Relaxed structures: Ge2HfTiO6

In Ge2HfTiO6, every Ge atom was replaced by Mg, Sr or Sn. Each began in the structure of Ge2HfTiO6, and the atoms and the lattice relaxed within its symmetry.

Mg2HfTiO6 (Pmm2), unstable to distortion according to a learned potential, relaxed in PBE (VASP):
{"group": "Pmm2", "cell": {"a": 3.83, "b": 7.613, "c": 4.656}, "sites": [["Hf", "1a", 0, 0, 0.8813], ["Mg", "2h", 0.5, 0.2534, 0.2062], ["O", "1a", 0, 0, 0.473], ["O", "1b", 0, 0.5, 0.523], ["O", "1c", 0.5, 0, 0.0247], ["O", "1d", 0.5, 0.5, 0.024], ["O", "2g", 0, 0.2569, 0.025], ["Ti", "1b", 0, 0.5, 0.8917]]}

Sn2HfTiO6 (Pmm2), held on the lattice of Ge2HfTiO6, relaxed in PBE (VASP):
{"group": "Pmm2", "cell": {"a": 3.909, "b": 7.739, "c": 4.468}, "sites": [["Hf", "1a", 0, 0, 0.8726], ["O", "1a", 0, 0, 0.4406], ["O", "1b", 0, 0.5, 0.4873], ["O", "1c", 0.5, 0, 0.9952], ["O", "1d", 0.5, 0.5, 0.9928], ["O", "2g", 0, 0.2584, 0.9955], ["Sn", "2h", 0.5, 0.2553, 0.3121], ["Ti", "1b", 0, 0.5, 0.8762]]}
